Crystal record: MoBiCl (P-6m2)

MoBiCl was built from MoAsCl (P-6m2; itself made from MoSe2 by substitution) by replacing As by Bi.

How was it computed?
We optimised the atoms and lattice with plane-wave PBE+D3(BJ) in VASP, keeping the symmetry.

Computing times, on virtual CPUs of a shared server
Method | k-points | One run
PBE+D3(BJ) (VASP) | 15×15×3 | 6.3 min on 2 CPUs
One run is the wall time to compute the 6-atom cell from scratch, at fixed geometry with those k-points, plus any analysis of its bands, orbitals and charges, which differs between methods.

A machine-learned potential finds that this structure, once disturbed, distorts and gains at least 268 meV per atom. The density of states is a broadened average over interpolated bands, and can be 20% or more from the value at the Fermi level itself. Bulk MoBiCl was computed with parallel spins. At its relaxed geometry under PBE+D3(BJ), one antiparallel start ends within 15 meV per magnetic atom, so the true order is left open. A review of the runs doubts the density of states from PBE+D3(BJ) (VASP), as the average over energy may be far from the value at the Fermi level itself, and can even change the other way.

Where are the atoms?
The crystal is hexagonal (P-6m2). Its primitive cell in extended XYZ format, in Å:
6
Lattice="3.2355 0 0 -1.6178 2.8021 0 0 0 14.3468" pbc="T T T"
Cl 0 0 8.894
Cl 0 0 5.453
Bi 0 1.868 2.208
Bi 0 1.868 12.138
Mo 0 1.868 7.173
Mo 0 0 0

What does the calculation predict?
Property | PBE+D3(BJ)
Formation energy (eV/atom) | 0.065
Spin moment per atom (μB) | 0.12
Volume per atom (Å³) | 21.68
Density of states at E_F (states/eV per atom) | 0.94

It has no band gap in PBE+D3(BJ), and the states at the Fermi level are mainly Mo d.

What is known of its stability?
In PBE+D3(BJ) it is unstable against its elements.